Crystal record: SrCaHfBiO6 (Cm)

SrCaHfBiO6 was modelled from Ba2HfBiO6 (P-1) by replacing Ba by Ca, then replacing 50% of the Ca by Sr in an ordered pattern.

How was it computed?
VASP relaxed the cell in r2SCAN, with PBE PAW potentials (O, Ca_sv, Sr_sv, Hf_pv, Bi_d), a 520 eV cutoff, Gaussian smearing of 0.1 eV. A copy was also relaxed with the machine-learned potential SevenNet-0.

Computing times, on virtual CPUs of a shared AMD EPYC server
Method | k-points | One run
r2SCAN (VASP) | 8×8×8 | not given
r2SCAN (GPAW) | 8×8×8 | 16 min on 8 CPUs
SevenNet-0 | n/a | under 1 s on 1 CPU
One run is the wall time to compute the 10-atom cell from scratch, at fixed geometry with those k-points, plus any analysis of its bands, orbitals and charges, which differs between methods.

A machine-learned potential finds that this structure, once disturbed, distorts and gains at least 35 meV per atom. The density of states is a broadened average over interpolated bands, and can be 20% or more from the value at the Fermi level itself. The k-mesh alone can make changes of about 3% in the density of states, so its trend here is hardly resolved. A review of the runs doubts the density of states, as the average over energy may be far from the value at the Fermi level itself, and can even change the other way.

What does the calculation predict?
Property | Method and value
Formation energy (eV/atom) | r2SCAN gives −2.801, SevenNet-0 gives −2.594
Volume per atom (Å³) | r2SCAN gives 14.23, SevenNet-0 gives 14.66
Density of states within 0.4 eV of E_F (states/eV per atom) | r2SCAN gives 0.21

It has no band gap in r2SCAN, and the states at the Fermi level are mainly O p and Bi s.

What is known of its stability?
At 0 K, SevenNet-0 finds it unstable, with imaginary vibration at the zone centre (down to 54i cm⁻¹).

Where are the atoms?
data_SrCaHfBiO6
_symmetry_space_group_name_H-M 'Cm'
_symmetry_Int_Tables_number 8
_cell_length_a 10.058
_cell_length_b 5.894
_cell_length_c 5.855
_cell_angle_alpha 90
_cell_angle_beta 124.91
_cell_angle_gamma 90
loop_
_atom_site_label
_atom_site_fract_x
_atom_site_fract_y
_atom_site_fract_z
O1 0.4354 0.2334 0.6843
O2 0.0627 0.2482 0.3336
O3 0.2629 0 0.1387
O4 0.7397 0 0.8391
Sr1 0.7519 0 0.2686
Ca1 0.2489 0 0.719
Hf1 0.5003 0 0.4998
Bi1 0.0003 0 0.999